Mo5Mn3 (P4/mmm)

This crystal was derived from Ta5Mn3 (P4/mmm) by replacing Ta by Mo.

How was it computed?
Structure relaxed by r2SCAN in the program VASP. Relaxed separately: PBEsol (VASP) and the machine-learned potential PET-OMat-S.

Computing times, on virtual CPUs of a shared Intel Xeon server
Method | k-points | One run
r2SCAN (VASP) | 12×12×3 | 4.1 min on 16 CPUs
PBEsol (VASP) | 12×12×3 | 2.7 min on 12 CPUs
PET-OMat-S | n/a | under 1 s on 1 CPU
One run is the wall time to compute the 8-atom cell from scratch, at fixed geometry with those k-points, plus any analysis of its bands, orbitals and charges, which differs between methods.

r2SCAN tends to overstate a metal's moments. The formation energy's elemental references include antiferromagnetic fcc Mn. The density of states is a broadened average over interpolated bands, and can be 20% or more from the value at the Fermi level itself. The spins were started parallel, and another order may lie lower.

Where are the atoms?
data_Mo5Mn3
_symmetry_space_group_name_H-M 'P4/mmm'
_symmetry_Int_Tables_number 123
_cell_length_a 3.127
_cell_length_b 3.127
_cell_length_c 12.161
_cell_angle_alpha 90
_cell_angle_beta 90
_cell_angle_gamma 90
loop_
_atom_site_label
_atom_site_fract_x
_atom_site_fract_y
_atom_site_fract_z
Mn1 0 0 0.5
Mn2 0.5 0.5 0.1194
Mo1 0 0 0
Mo2 0 0 0.2514
Mo3 0.5 0.5 0.3702

What is known of its stability?
At 0 K, PET-OMat-S finds no imaginary vibration in a supercell of 32 atoms. In r2SCAN it is unstable against its elements.

What does the calculation predict?
Property | Method and value
Formation energy (eV/atom) | PBEsol gives 0.147, PET-OMat-S gives 0.137
Spin moment per atom (μB) | PBEsol gives 0.37
Volume per atom (Å³) | PBEsol gives 13.69, PET-OMat-S gives 14.12
Bulk modulus (GPa) | PET-OMat-S gives 163
Density of states at E_F (states/eV per atom) | PBEsol gives 1.29